Relaxed structures: V4CrFe

Biaxial strain was applied to V4CrFe in the (001) plane. Positive strain is tensile. The atoms and the rest of the lattice relaxed, so that the only stress is the imposed one.

V4CrFe (P4/mmm), relaxed in LDA (VASP):
{"group": "P4/mmm", "cell": {"a": 2.849, "c": 8.63}, "sites": [["Cr", "1a", 0, 0, 0], ["Fe", "1d", 0.5, 0.5, 0.5], ["V", "2g", 0, 0, 0.3377], ["V", "2h", 0.5, 0.5, 0.1636]]}

V4CrFe (P4/mmm), relaxed in BEEF-vdW (VASP):
{"group": "P4/mmm", "cell": {"a": 2.911, "c": 8.842}, "sites": [["Cr", "1a", 0, 0, 0], ["Fe", "1d", 0.5, 0.5, 0.5], ["V", "2g", 0, 0, 0.3378], ["V", "2h", 0.5, 0.5, 0.1631]]}

V4CrFe (P4/mmm), -1% biaxial strain in the (001) plane, relaxed in r2SCAN (our DFT code):
{"group": "P4/mmm", "cell": {"a": 2.859, "c": 8.877}, "sites": [["Cr", "1a", 0, 0, 0], ["Fe", "1d", 0.5, 0.5, 0.5], ["V", "2g", 0, 0, 0.3386], ["V", "2h", 0.5, 0.5, 0.1622]]}

V4CrFe (P4/mmm), -1% biaxial strain in the (001) plane, relaxed in PBEsol (our DFT code):
{"group": "P4/mmm", "cell": {"a": 2.846, "c": 8.79}, "sites": [["Cr", "1a", 0, 0, 0], ["Fe", "1d", 0.5, 0.5, 0.5], ["V", "2g", 0, 0, 0.338], ["V", "2h", 0.5, 0.5, 0.163]]}

V4CrFe (P4/mmm), -1% biaxial strain in the (001) plane, relaxed in LDA (VASP):
{"group": "P4/mmm", "cell": {"a": 2.82, "c": 8.7}, "sites": [["Cr", "1a", 0, 0, 0], ["Fe", "1d", 0.5, 0.5, 0.5], ["V", "2g", 0, 0, 0.3379], ["V", "2h", 0.5, 0.5, 0.1632]]}

V4CrFe (P4/mmm), -1% biaxial strain in the (001) plane, relaxed in HSE06 (our DFT code):
{"group": "P4/mmm", "cell": {"a": 2.836, "c": 8.877}, "sites": [["Cr", "1a", 0, 0, 0], ["Fe", "1d", 0.5, 0.5, 0.5], ["V", "2g", 0, 0, 0.3389], ["V", "2h", 0.5, 0.5, 0.1605]]}

V4CrFe (P4/mmm), +1% biaxial strain in the (001) plane, relaxed in r2SCAN (our DFT code):
{"group": "P4/mmm", "cell": {"a": 2.917, "c": 8.742}, "sites": [["Cr", "1a", 0, 0, 0], ["Fe", "1d", 0.5, 0.5, 0.5], ["V", "2g", 0, 0, 0.3382], ["V", "2h", 0.5, 0.5, 0.1628]]}

V4CrFe (P4/mmm), +1% biaxial strain in the (001) plane, relaxed in PBEsol (our DFT code):
{"group": "P4/mmm", "cell": {"a": 2.903, "c": 8.652}, "sites": [["Cr", "1a", 0, 0, 0], ["Fe", "1d", 0.5, 0.5, 0.5], ["V", "2g", 0, 0, 0.3376], ["V", "2h", 0.5, 0.5, 0.1637]]}

V4CrFe (P4/mmm), +1% biaxial strain in the (001) plane, relaxed in LDA (VASP):
{"group": "P4/mmm", "cell": {"a": 2.877, "c": 8.564}, "sites": [["Cr", "1a", 0, 0, 0], ["Fe", "1d", 0.5, 0.5, 0.5], ["V", "2g", 0, 0, 0.3375], ["V", "2h", 0.5, 0.5, 0.1639]]}

V4CrFe (P4/mmm), +1% biaxial strain in the (001) plane, relaxed in HSE06 (our DFT code):
{"group": "P4/mmm", "cell": {"a": 2.894, "c": 8.744}, "sites": [["Cr", "1a", 0, 0, 0], ["Fe", "1d", 0.5, 0.5, 0.5], ["V", "2g", 0, 0, 0.3386], ["V", "2h", 0.5, 0.5, 0.1611]]}

V4CrFe (P4/mmm), +2% biaxial strain in the (001) plane, relaxed in r2SCAN (our DFT code):
{"group": "P4/mmm", "cell": {"a": 2.946, "c": 8.681}, "sites": [["Cr", "1a", 0, 0, 0], ["Fe", "1d", 0.5, 0.5, 0.5], ["V", "2g", 0, 0, 0.338], ["V", "2h", 0.5, 0.5, 0.163]]}

V4CrFe (P4/mmm), +2% biaxial strain in the (001) plane, relaxed in PBEsol (our DFT code):
{"group": "P4/mmm", "cell": {"a": 2.932, "c": 8.592}, "sites": [["Cr", "1a", 0, 0, 0], ["Fe", "1d", 0.5, 0.5, 0.5], ["V", "2g", 0, 0, 0.3374], ["V", "2h", 0.5, 0.5, 0.1639]]}

V4CrFe (P4/mmm), +2% biaxial strain in the (001) plane, relaxed in LDA (VASP):
{"group": "P4/mmm", "cell": {"a": 2.905, "c": 8.504}, "sites": [["Cr", "1a", 0, 0, 0], ["Fe", "1d", 0.5, 0.5, 0.5], ["V", "2g", 0, 0, 0.3373], ["V", "2h", 0.5, 0.5, 0.1641]]}

V4CrFe (P4/mmm), +2% biaxial strain in the (001) plane, relaxed in BEEF-vdW (VASP):
{"group": "P4/mmm", "cell": {"a": 2.969, "c": 8.711}, "sites": [["Cr", "1a", 0, 0, 0], ["Fe", "1d", 0.5, 0.5, 0.5], ["V", "2g", 0, 0, 0.3374], ["V", "2h", 0.5, 0.5, 0.1637]]}

V4CrFe (P4/mmm), +2% biaxial strain in the (001) plane, relaxed in HSE06 (our DFT code):
{"group": "P4/mmm", "cell": {"a": 2.922, "c": 8.677}, "sites": [["Cr", "1a", 0, 0, 0], ["Fe", "1d", 0.5, 0.5, 0.5], ["V", "2g", 0, 0, 0.3384], ["V", "2h", 0.5, 0.5, 0.1613]]}

V4CrFe (P4/mmm), +2% biaxial strain in the (001) plane, other dimensions held, relaxed in r2SCAN (our DFT code):
{"group": "P4/mmm", "cell": {"a": 2.946, "c": 8.807}, "sites": [["Cr", "1a", 0, 0, 0], ["Fe", "1d", 0.5, 0.5, 0.5], ["V", "2g", 0, 0, 0.3383], ["V", "2h", 0.5, 0.5, 0.1626]]}

V4CrFe (P4/mmm), +2% biaxial strain in the (001) plane, other dimensions held, relaxed in PBEsol (our DFT code):
{"group": "P4/mmm", "cell": {"a": 2.932, "c": 8.718}, "sites": [["Cr", "1a", 0, 0, 0], ["Fe", "1d", 0.5, 0.5, 0.5], ["V", "2g", 0, 0, 0.3377], ["V", "2h", 0.5, 0.5, 0.1635]]}

V4CrFe (P4/mmm), +2% biaxial strain in the (001) plane, other dimensions held, relaxed in LDA (VASP):
{"group": "P4/mmm", "cell": {"a": 2.905, "c": 8.63}, "sites": [["Cr", "1a", 0, 0, 0], ["Fe", "1d", 0.5, 0.5, 0.5], ["V", "2g", 0, 0, 0.3376], ["V", "2h", 0.5, 0.5, 0.1637]]}

V4CrFe (P4/mmm), +2% biaxial strain in the (001) plane, other dimensions held, relaxed in HSE06 (our DFT code):
{"group": "P4/mmm", "cell": {"a": 2.922, "c": 8.812}, "sites": [["Cr", "1a", 0, 0, 0], ["Fe", "1d", 0.5, 0.5, 0.5], ["V", "2g", 0, 0, 0.3387], ["V", "2h", 0.5, 0.5, 0.1608]]}
